Relaxed structures: ZnGeSn2N4

Biaxial strain was applied to ZnGeSn2N4 in the (001) plane. Positive strain is tensile. The atoms and the rest of the lattice relaxed, so that the only stress is the imposed one.

ZnGeSn2N4 (I-4), unstable to distortion according to a learned potential, relaxed in PBEsol (Quantum ESPRESSO):
{"group": "I-4", "cell": {"a": 4.957, "c": 9.123}, "sites": [["Ge", "2c", 0, 0.5, 0.25], ["N", "8g", 0.2108, 0.7143, 0.1233], ["Sn", "2b", 0, 0, 0.5], ["Sn", "2d", 0, 0.5, 0.75], ["Zn", "2a", 0, 0, 0]]}

ZnGeSn2N4 (I-4), -0.8% biaxial strain in the (001) plane, relaxed in PBEsol (Quantum ESPRESSO):
{"group": "I-4", "cell": {"a": 4.918, "c": 9.226}, "sites": [["Ge", "2c", 0, 0.5, 0.25], ["N", "8g", 0.2111, 0.7156, 0.1239], ["Sn", "2b", 0, 0, 0.5], ["Sn", "2d", 0, 0.5, 0.75], ["Zn", "2a", 0, 0, 0]]}

ZnGeSn2N4 (I-4), -1.6% biaxial strain in the (001) plane, relaxed in PBEsol (Quantum ESPRESSO):
{"group": "I-4", "cell": {"a": 4.878, "c": 9.327}, "sites": [["Ge", "2c", 0, 0.5, 0.25], ["N", "8g", 0.2114, 0.7171, 0.1244], ["Sn", "2b", 0, 0, 0.5], ["Sn", "2d", 0, 0.5, 0.75], ["Zn", "2a", 0, 0, 0]]}

ZnGeSn2N4 (I-4), -2.4% biaxial strain in the (001) plane, relaxed in PBEsol (Quantum ESPRESSO):
{"group": "I-4", "cell": {"a": 4.838, "c": 9.43}, "sites": [["Ge", "2c", 0, 0.5, 0.25], ["N", "8g", 0.2119, 0.7189, 0.1251], ["Sn", "2b", 0, 0, 0.5], ["Sn", "2d", 0, 0.5, 0.75], ["Zn", "2a", 0, 0, 0]]}

ZnGeSn2N4 (I-4), -2.4% biaxial strain in the (001) plane, other dimensions held, relaxed in PBEsol (Quantum ESPRESSO):
{"group": "I-4", "cell": {"a": 4.838, "c": 9.122}, "sites": [["Ge", "2c", 0, 0.5, 0.25], ["N", "8g", 0.2107, 0.7187, 0.1241], ["Sn", "2b", 0, 0, 0.5], ["Sn", "2d", 0, 0.5, 0.75], ["Zn", "2a", 0, 0, 0]]}
